Relaxed structures: MgCd3Te4

The Mg and Cd atoms of MgCd3Te4 were arranged in different patterns on the sites that they share. All patterns used one cell of 16 atoms with 8 of these sites, and the atoms and the lattice relaxed.

MgCd3Te4 (Fmm2), relaxed in HSE06 (VASP):
{"group": "Fmm2", "cell": {"a": 9.241, "b": 9.242, "c": 13.074}, "sites": [["Cd", "4a", 0, 0, 0.5], ["Cd", "8b", 0.25, 0.25, 0.25], ["Mg", "4a", 0, 0, 0], ["Te", "8c", 0, 0.2468, 0.8765], ["Te", "8d", 0.2468, 0, 0.1236]]}

MgCd3Te4 (Fmm2), relaxed in PBEsol (Quantum ESPRESSO):
{"group": "Fmm2", "cell": {"a": 9.175, "b": 9.175, "c": 12.961}, "sites": [["Cd", "4a", 0, 0, 0.5001], ["Cd", "8b", 0.25, 0.25, 0.25], ["Mg", "4a", 0, 0, 0], ["Te", "8c", 0, 0.248, 0.876], ["Te", "8d", 0.248, 0, 0.124]]}

MgCd3Te4 (Fmm2), relaxed in r2SCAN (VASP):
{"group": "Fmm2", "cell": {"a": 9.243, "b": 9.243, "c": 13.054}, "sites": [["Cd", "4a", 0, 0, 0.5001], ["Cd", "8b", 0.25, 0.25, 0.25], ["Mg", "4a", 0, 0, 0.9999], ["Te", "8c", 0, 0.2468, 0.8765], ["Te", "8d", 0.2467, 0, 0.1235]]}

MgCd3Te4 (Amm2), relaxed in HSE06 (VASP):
{"group": "Amm2", "cell": {"a": 4.625, "b": 9.24, "c": 13.067}, "sites": [["Cd", "2a", 0, 0, 0.5007], ["Cd", "4e", 0.5, 0.249, 0.7499], ["Mg", "2a", 0, 0, 0.9992], ["Te", "2b", 0.5, 0, 0.3751], ["Te", "2b", 0.5, 0, 0.8779], ["Te", "4d", 0, 0.2468, 0.1236]]}

MgCd3Te4 (Amm2), relaxed in PBEsol (Quantum ESPRESSO):
{"group": "Amm2", "cell": {"a": 4.593, "b": 9.175, "c": 12.951}, "sites": [["Cd", "2a", 0, 0, 0.5007], ["Cd", "4e", 0.5, 0.2491, 0.75], ["Mg", "2a", 0, 0, 0.9991], ["Te", "2b", 0.5, 0, 0.3751], ["Te", "2b", 0.5, 0, 0.877], ["Te", "4d", 0, 0.2477, 0.1241]]}

MgCd3Te4 (Pmm2), relaxed in HSE06 (VASP):
{"group": "Pmm2", "cell": {"a": 4.625, "b": 9.241, "c": 6.533}, "sites": [["Cd", "1b", 0, 0.5, 0.9988], ["Cd", "2h", 0.5, 0.2482, 0.5001], ["Mg", "1a", 0, 0, 0.0015], ["Te", "1c", 0.5, 0, 0.2425], ["Te", "1d", 0.5, 0.5, 0.2513], ["Te", "2g", 0, 0.2464, 0.7529]]}

MgCd3Te4 (Pmm2), relaxed in PBEsol (Quantum ESPRESSO):
{"group": "Pmm2", "cell": {"a": 4.593, "b": 9.174, "c": 6.475}, "sites": [["Cd", "1b", 0, 0.5, 0.999], ["Cd", "2h", 0.5, 0.249, 0.5001], ["Mg", "1a", 0, 0, 0.0016], ["Te", "1c", 0.5, 0, 0.245], ["Te", "1d", 0.5, 0.5, 0.2505], ["Te", "2g", 0, 0.2476, 0.7518]]}

MgCd3Te4 (Pc), relaxed in HSE06 (VASP):
{"group": "Pc", "cell": {"a": 8.005, "b": 9.24, "c": 8.01, "beta": 109.52}, "sites": [["Cd", "2a", 0.5007, 0.1259, 0.5007], ["Cd", "2a", 0.5009, 0.376, 0.9999], ["Cd", "2a", 0.999, 0.1259, 0.0001], ["Mg", "2a", 0.9991, 0.3758, 0.4991], ["Te", "2a", 0.3699, 0.3751, 0.6237], ["Te", "2a", 0.3756, 0.1252, 0.1249], ["Te", "2a", 0.8769, 0.1282, 0.6233], ["Te", "2a", 0.8778, 0.3785, 0.1283]]}

MgCd3Te4 (Pc), relaxed in PBEsol (Quantum ESPRESSO):
{"group": "Pc", "cell": {"a": 7.939, "b": 9.174, "c": 7.945, "beta": 109.44}, "sites": [["Cd", "2a", 0.5007, 0.1255, 0.5008], ["Cd", "2a", 0.5008, 0.3758, 0], ["Cd", "2a", 0.9992, 0.1257, 0], ["Mg", "2a", 0.999, 0.3752, 0.4988], ["Te", "2a", 0.3715, 0.375, 0.6243], ["Te", "2a", 0.3754, 0.1253, 0.1252], ["Te", "2a", 0.8765, 0.1268, 0.6241], ["Te", "2a", 0.8769, 0.3775, 0.1268]]}

MgCd3Te4 (Pc), relaxed in r2SCAN (VASP):
{"group": "Pc", "cell": {"a": 7.999, "b": 9.24, "c": 8.004, "beta": 109.46}, "sites": [["Cd", "2a", 0.5007, 0.1258, 0.5007], ["Cd", "2a", 0.5012, 0.3761, 0.9999], ["Cd", "2a", 0.9988, 0.1261, 0], ["Mg", "2a", 0.9991, 0.3756, 0.4991], ["Te", "2a", 0.3698, 0.375, 0.6238], ["Te", "2a", 0.3755, 0.1253, 0.1249], ["Te", "2a", 0.8769, 0.1281, 0.6232], ["Te", "2a", 0.878, 0.3787, 0.1284]]}
